Relaxed structures: Sr4ZrPb3O12

Biaxial strain was applied to Sr4ZrPb3O12 in the (010) plane. Positive strain is tensile. Indices refer to the conventional cell of the ordered crystal (P-1). The atoms and the rest of the lattice relaxed, so that the only stress is the imposed one.

Sr4ZrPb3O12 (P-1), relaxed in r2SCAN+SOC:
{"group": "P-1", "cell": {"a": 5.848, "b": 5.955, "c": 8.314, "alpha": 89.68, "beta": 89.99, "gamma": 89.94}, "sites": [["O", "2i", 0.095, 0.0323, 0.7496], ["O", "2i", 0.2009, 0.2964, 0.0516], ["O", "2i", 0.2146, 0.2943, 0.4568], ["O", "2i", 0.2947, 0.7838, 0.4552], ["O", "2i", 0.2989, 0.7964, 0.0499], ["O", "2i", 0.4163, 0.5267, 0.7448], ["Pb", "1a", 0, 0, 0], ["Pb", "1b", 0, 0, 0.5], ["Pb", "1e", 0.5, 0.5, 0], ["Sr", "2i", 0.008, 0.5439, 0.2528], ["Sr", "2i", 0.4866, 0.0443, 0.2521], ["Zr", "1h", 0.5, 0.5, 0.5]]}

Sr4ZrPb3O12 (P-1), -1.6% biaxial strain in the (010) plane, relaxed in r2SCAN:
{"group": "P-1", "cell": {"a": 5.757, "b": 6.039, "c": 8.184, "alpha": 89.69, "beta": 89.99, "gamma": 89.96}, "sites": [["O", "2i", 0.0986, 0.0357, 0.7494], ["O", "2i", 0.1983, 0.2971, 0.0517], ["O", "2i", 0.2116, 0.296, 0.4559], ["O", "2i", 0.2972, 0.7842, 0.4541], ["O", "2i", 0.3011, 0.7976, 0.05], ["O", "2i", 0.4133, 0.5297, 0.7455], ["Pb", "1a", 0, 0, 0], ["Pb", "1b", 0, 0, 0.5], ["Pb", "1e", 0.5, 0.5, 0], ["Sr", "2i", 0.0103, 0.5497, 0.2522], ["Sr", "2i", 0.4838, 0.0504, 0.2519], ["Zr", "1h", 0.5, 0.5, 0.5]]}

Sr4ZrPb3O12 (P-1), -1.6% biaxial strain in the (010) plane, relaxed in PBEsol:
{"group": "P-1", "cell": {"a": 5.732, "b": 6.036, "c": 8.16, "alpha": 89.66, "beta": 89.97, "gamma": 89.93}, "sites": [["O", "2i", 0.1046, 0.0399, 0.7492], ["O", "2i", 0.1962, 0.2985, 0.0552], ["O", "2i", 0.2107, 0.2983, 0.4547], ["O", "2i", 0.2995, 0.7846, 0.4521], ["O", "2i", 0.3033, 0.7992, 0.0532], ["O", "2i", 0.4094, 0.5327, 0.7446], ["Pb", "1a", 0, 0, 0], ["Pb", "1b", 0, 0, 0.5], ["Pb", "1e", 0.5, 0.5, 0], ["Sr", "2i", 0.0111, 0.5522, 0.2531], ["Sr", "2i", 0.482, 0.0536, 0.2525], ["Zr", "1h", 0.5, 0.5, 0.5]]}

Sr4ZrPb3O12 (P-1), -1.6% biaxial strain in the (010) plane, relaxed in r2SCAN+SOC:
{"group": "P-1", "cell": {"a": 5.755, "b": 6.038, "c": 8.181, "alpha": 89.67, "beta": 89.99, "gamma": 89.96}, "sites": [["O", "2i", 0.0987, 0.0357, 0.7494], ["O", "2i", 0.1983, 0.2972, 0.0516], ["O", "2i", 0.2116, 0.296, 0.456], ["O", "2i", 0.2971, 0.7843, 0.4542], ["O", "2i", 0.3011, 0.7976, 0.0499], ["O", "2i", 0.4135, 0.5295, 0.7456], ["Pb", "1a", 0, 0, 0], ["Pb", "1b", 0, 0, 0.5], ["Pb", "1e", 0.5, 0.5, 0], ["Sr", "2i", 0.0103, 0.5499, 0.2521], ["Sr", "2i", 0.4837, 0.0506, 0.2518], ["Zr", "1h", 0.5, 0.5, 0.5]]}

Sr4ZrPb3O12 (P-1), -0.8% biaxial strain in the (010) plane, relaxed in r2SCAN:
{"group": "P-1", "cell": {"a": 5.804, "b": 5.998, "c": 8.251, "alpha": 89.69, "beta": 89.99, "gamma": 89.95}, "sites": [["O", "2i", 0.0968, 0.034, 0.7495], ["O", "2i", 0.1998, 0.2966, 0.0518], ["O", "2i", 0.2133, 0.295, 0.4563], ["O", "2i", 0.2958, 0.7839, 0.4546], ["O", "2i", 0.2998, 0.7969, 0.05], ["O", "2i", 0.4148, 0.5282, 0.7451], ["Pb", "1a", 0, 0, 0], ["Pb", "1b", 0, 0, 0.5], ["Pb", "1e", 0.5, 0.5, 0], ["Sr", "2i", 0.0092, 0.5467, 0.2526], ["Sr", "2i", 0.4853, 0.0473, 0.252], ["Zr", "1h", 0.5, 0.5, 0.5]]}

Sr4ZrPb3O12 (P-1), -0.8% biaxial strain in the (010) plane, relaxed in PBEsol:
{"group": "P-1", "cell": {"a": 5.779, "b": 5.994, "c": 8.227, "alpha": 89.66, "beta": 89.97, "gamma": 89.92}, "sites": [["O", "2i", 0.1028, 0.0382, 0.7493], ["O", "2i", 0.198, 0.2978, 0.0555], ["O", "2i", 0.2123, 0.2974, 0.455], ["O", "2i", 0.2982, 0.7843, 0.4525], ["O", "2i", 0.3017, 0.7982, 0.0536], ["O", "2i", 0.4108, 0.5313, 0.7442], ["Pb", "1a", 0, 0, 0], ["Pb", "1b", 0, 0, 0.5], ["Pb", "1e", 0.5, 0.5, 0], ["Sr", "2i", 0.0101, 0.5493, 0.2536], ["Sr", "2i", 0.4834, 0.0505, 0.2528], ["Zr", "1h", 0.5, 0.5, 0.5]]}

Sr4ZrPb3O12 (P-1), -0.8% biaxial strain in the (010) plane, relaxed in r2SCAN+SOC:
{"group": "P-1", "cell": {"a": 5.802, "b": 5.996, "c": 8.247, "alpha": 89.67, "beta": 89.99, "gamma": 89.95}, "sites": [["O", "2i", 0.0968, 0.0339, 0.7495], ["O", "2i", 0.1997, 0.2967, 0.0516], ["O", "2i", 0.2131, 0.2951, 0.4564], ["O", "2i", 0.2958, 0.784, 0.4547], ["O", "2i", 0.2999, 0.7969, 0.0499], ["O", "2i", 0.415, 0.5281, 0.7452], ["Pb", "1a", 0, 0, 0], ["Pb", "1b", 0, 0, 0.5], ["Pb", "1e", 0.5, 0.5, 0], ["Sr", "2i", 0.0091, 0.5469, 0.2524], ["Sr", "2i", 0.4851, 0.0474, 0.2519], ["Zr", "1h", 0.5, 0.5, 0.5]]}

Sr4ZrPb3O12 (P-1), +0.8% biaxial strain in the (010) plane, relaxed in r2SCAN:
{"group": "P-1", "cell": {"a": 5.897, "b": 5.916, "c": 8.384, "alpha": 89.7, "beta": 89.99, "gamma": 89.93}, "sites": [["O", "2i", 0.0933, 0.0308, 0.7497], ["O", "2i", 0.2017, 0.2963, 0.0515], ["O", "2i", 0.2158, 0.2938, 0.4572], ["O", "2i", 0.2939, 0.7837, 0.4557], ["O", "2i", 0.2983, 0.7962, 0.0497], ["O", "2i", 0.4174, 0.5256, 0.7442], ["Pb", "1a", 0, 0, 0], ["Pb", "1b", 0, 0, 0.5], ["Pb", "1e", 0.5, 0.5, 0], ["Sr", "2i", 0.007, 0.5407, 0.2533], ["Sr", "2i", 0.4881, 0.0412, 0.2524], ["Zr", "1h", 0.5, 0.5, 0.5]]}

Sr4ZrPb3O12 (P-1), +0.8% biaxial strain in the (010) plane, relaxed in PBEsol:
{"group": "P-1", "cell": {"a": 5.872, "b": 5.912, "c": 8.359, "alpha": 89.68, "beta": 89.97, "gamma": 89.9}, "sites": [["O", "2i", 0.0995, 0.035, 0.7495], ["O", "2i", 0.2008, 0.2967, 0.0562], ["O", "2i", 0.2152, 0.2959, 0.4557], ["O", "2i", 0.296, 0.784, 0.4534], ["O", "2i", 0.2993, 0.7968, 0.0542], ["O", "2i", 0.4133, 0.5288, 0.7432], ["Pb", "1a", 0, 0, 0], ["Pb", "1b", 0, 0, 0.5], ["Pb", "1e", 0.5, 0.5, 0], ["Sr", "2i", 0.0083, 0.5437, 0.2546], ["Sr", "2i", 0.486, 0.0446, 0.2534], ["Zr", "1h", 0.5, 0.5, 0.5]]}

Sr4ZrPb3O12 (P-1), +0.8% biaxial strain in the (010) plane, relaxed in r2SCAN+SOC:
{"group": "P-1", "cell": {"a": 5.895, "b": 5.914, "c": 8.38, "alpha": 89.69, "beta": 89.99, "gamma": 89.93}, "sites": [["O", "2i", 0.0933, 0.0307, 0.7497], ["O", "2i", 0.2017, 0.2963, 0.0514], ["O", "2i", 0.2158, 0.2937, 0.4573], ["O", "2i", 0.2938, 0.7838, 0.4557], ["O", "2i", 0.2983, 0.7962, 0.0496], ["O", "2i", 0.4176, 0.5254, 0.7443], ["Pb", "1a", 0, 0, 0], ["Pb", "1b", 0, 0, 0.5], ["Pb", "1e", 0.5, 0.5, 0], ["Sr", "2i", 0.0069, 0.5409, 0.2532], ["Sr", "2i", 0.488, 0.0412, 0.2523], ["Zr", "1h", 0.5, 0.5, 0.5]]}

Sr4ZrPb3O12 (P-1), +1.6% biaxial strain in the (010) plane, relaxed in r2SCAN:
{"group": "P-1", "cell": {"a": 5.876, "b": 5.944, "c": 8.451, "alpha": 89.99, "beta": 89.72, "gamma": 89.92}, "sites": [["O", "2i", 0.0293, 0.0915, 0.7497], ["O", "2i", 0.2035, 0.7017, 0.9508], ["O", "2i", 0.216, 0.7066, 0.5436], ["O", "2i", 0.2935, 0.2167, 0.4578], ["O", "2i", 0.2966, 0.2019, 0.0511], ["O", "2i", 0.4758, 0.5812, 0.2563], ["Pb", "1a", 0, 0, 0], ["Pb", "1b", 0, 0, 0.5], ["Pb", "1e", 0.5, 0.5, 0], ["Sr", "2i", 0.0381, 0.4897, 0.2526], ["Sr", "2i", 0.4623, 0.9943, 0.7463], ["Zr", "1h", 0.5, 0.5, 0.5]]}

Sr4ZrPb3O12 (P-1), +1.6% biaxial strain in the (010) plane, relaxed in PBEsol:
{"group": "P-1", "cell": {"a": 5.872, "b": 5.918, "c": 8.426, "alpha": 89.97, "beta": 89.69, "gamma": 89.89}, "sites": [["O", "2i", 0.0336, 0.0979, 0.7495], ["O", "2i", 0.2036, 0.7015, 0.9457], ["O", "2i", 0.2159, 0.7048, 0.5461], ["O", "2i", 0.2954, 0.2163, 0.4561], ["O", "2i", 0.2963, 0.2018, 0.0564], ["O", "2i", 0.4724, 0.5855, 0.2573], ["Pb", "1a", 0, 0, 0], ["Pb", "1b", 0, 0, 0.5], ["Pb", "1e", 0.5, 0.5, 0], ["Sr", "2i", 0.0417, 0.4873, 0.2537], ["Sr", "2i", 0.4592, 0.9927, 0.7449], ["Zr", "1h", 0.5, 0.5, 0.5]]}

Sr4ZrPb3O12 (P-1), +1.6% biaxial strain in the (010) plane, relaxed in r2SCAN+SOC:
{"group": "P-1", "cell": {"a": 5.873, "b": 5.942, "c": 8.447, "alpha": 89.99, "beta": 89.71, "gamma": 89.92}, "sites": [["O", "2i", 0.0292, 0.0915, 0.7498], ["O", "2i", 0.2036, 0.7016, 0.9509], ["O", "2i", 0.2159, 0.7067, 0.5435], ["O", "2i", 0.2934, 0.2166, 0.4579], ["O", "2i", 0.2966, 0.2019, 0.051], ["O", "2i", 0.4759, 0.581, 0.2562], ["Pb", "1a", 0, 0, 0], ["Pb", "1b", 0, 0, 0.5], ["Pb", "1e", 0.5, 0.5, 0], ["Sr", "2i", 0.0382, 0.4897, 0.2525], ["Sr", "2i", 0.4622, 0.9944, 0.7464], ["Zr", "1h", 0.5, 0.5, 0.5]]}

Sr4ZrPb3O12 (P-1), +1.6% biaxial strain in the (010) plane, other dimensions held, relaxed in r2SCAN:
{"group": "P-1", "cell": {"a": 5.944, "b": 5.957, "c": 8.451, "alpha": 89.69, "beta": 89.99, "gamma": 89.93}, "sites": [["O", "2i", 0.0925, 0.0315, 0.7496], ["O", "2i", 0.2029, 0.2951, 0.0517], ["O", "2i", 0.2175, 0.2927, 0.4575], ["O", "2i", 0.2928, 0.7822, 0.4558], ["O", "2i", 0.2973, 0.7951, 0.0498], ["O", "2i", 0.4182, 0.526, 0.7438], ["Pb", "1a", 0, 0, 0], ["Pb", "1b", 0, 0, 0.5], ["Pb", "1e", 0.5, 0.5, 0], ["Sr", "2i", 0.0074, 0.5403, 0.2536], ["Sr", "2i", 0.4881, 0.0406, 0.2525], ["Zr", "1h", 0.5, 0.5, 0.5]]}

Sr4ZrPb3O12 (P-1), +1.6% biaxial strain in the (010) plane, other dimensions held, relaxed in PBEsol:
{"group": "P-1", "cell": {"a": 5.918, "b": 5.953, "c": 8.426, "alpha": 89.67, "beta": 89.97, "gamma": 89.91}, "sites": [["O", "2i", 0.0988, 0.0359, 0.7494], ["O", "2i", 0.2024, 0.2952, 0.0567], ["O", "2i", 0.217, 0.2949, 0.456], ["O", "2i", 0.2949, 0.7824, 0.4536], ["O", "2i", 0.2978, 0.7954, 0.0544], ["O", "2i", 0.414, 0.5292, 0.7427], ["Pb", "1a", 0, 0, 0], ["Pb", "1b", 0, 0, 0.5], ["Pb", "1e", 0.5, 0.5, 0], ["Sr", "2i", 0.0088, 0.5431, 0.2549], ["Sr", "2i", 0.4859, 0.0439, 0.2536], ["Zr", "1h", 0.5, 0.5, 0.5]]}

Sr4ZrPb3O12 (P-1), +1.6% biaxial strain in the (010) plane, other dimensions held, relaxed in r2SCAN+SOC:
{"group": "P-1", "cell": {"a": 5.942, "b": 5.955, "c": 8.447, "alpha": 89.68, "beta": 89.99, "gamma": 89.94}, "sites": [["O", "2i", 0.0925, 0.0314, 0.7496], ["O", "2i", 0.2028, 0.2951, 0.0516], ["O", "2i", 0.2174, 0.2927, 0.4577], ["O", "2i", 0.2927, 0.7823, 0.456], ["O", "2i", 0.2973, 0.795, 0.0496], ["O", "2i", 0.4184, 0.5258, 0.7439], ["Pb", "1a", 0, 0, 0], ["Pb", "1b", 0, 0, 0.5], ["Pb", "1e", 0.5, 0.5, 0], ["Sr", "2i", 0.0072, 0.5404, 0.2534], ["Sr", "2i", 0.488, 0.0406, 0.2524], ["Zr", "1h", 0.5, 0.5, 0.5]]}
